Relaxed structures: TbCo2Ni3

Biaxial strain was applied to TbCo2Ni3 in the (100) plane. Positive strain is tensile. Indices refer to the conventional cell of the ordered crystal (Cmmm). On the hexagonal axes of the simpler crystal in which Co and Ni aren't told apart, (100) is of the type {11-20}. The atoms and the rest of the lattice relaxed, so that the only stress is the imposed one.

TbCo2Ni3 (Cmmm), spin-polarized, relaxed in PBEsol (VASP):
{"group": "Cmmm", "cell": {"a": 4.693, "b": 8.443, "c": 3.92}, "sites": [["Co", "4f", 0.25, 0.25, 0.5], ["Ni", "2c", 0, 0.5, 0.5], ["Ni", "4i", 0, 0.3311, 0], ["Tb", "2a", 0, 0, 0]]}

TbCo2Ni3 (Cmmm), -2% biaxial strain in the (100) plane, spin-polarized, relaxed in PBEsol (VASP):
{"group": "Cmmm", "cell": {"a": 4.781, "b": 8.274, "c": 3.841}, "sites": [["Co", "4f", 0.25, 0.25, 0.5], ["Ni", "2c", 0, 0.5, 0.5], ["Ni", "4i", 0, 0.3319, 0], ["Tb", "2a", 0, 0, 0]]}

TbCo2Ni3 (Cmmm), -1% biaxial strain in the (100) plane, spin-polarized, relaxed in PBEsol (VASP):
{"group": "Cmmm", "cell": {"a": 4.736, "b": 8.359, "c": 3.881}, "sites": [["Co", "4f", 0.25, 0.25, 0.5], ["Ni", "2c", 0, 0.5, 0.5], ["Ni", "4i", 0, 0.3316, 0], ["Tb", "2a", 0, 0, 0]]}

TbCo2Ni3 (Cmmm), +1% biaxial strain in the (100) plane, spin-polarized, relaxed in PBEsol (VASP):
{"group": "Cmmm", "cell": {"a": 4.653, "b": 8.528, "c": 3.959}, "sites": [["Co", "4f", 0.25, 0.25, 0.5], ["Ni", "2c", 0, 0.5, 0.5], ["Ni", "4i", 0, 0.3306, 0], ["Tb", "2a", 0, 0, 0]]}

TbCo2Ni3 (Cmmm), +2% biaxial strain in the (100) plane, other dimensions held, spin-polarized, relaxed in PBEsol (VASP):
{"group": "Cmmm", "cell": {"a": 4.693, "b": 8.612, "c": 3.998}, "sites": [["Co", "4f", 0.25, 0.25, 0.5], ["Ni", "2c", 0, 0.5, 0.5], ["Ni", "4i", 0, 0.3301, 0], ["Tb", "2a", 0, 0, 0]]}
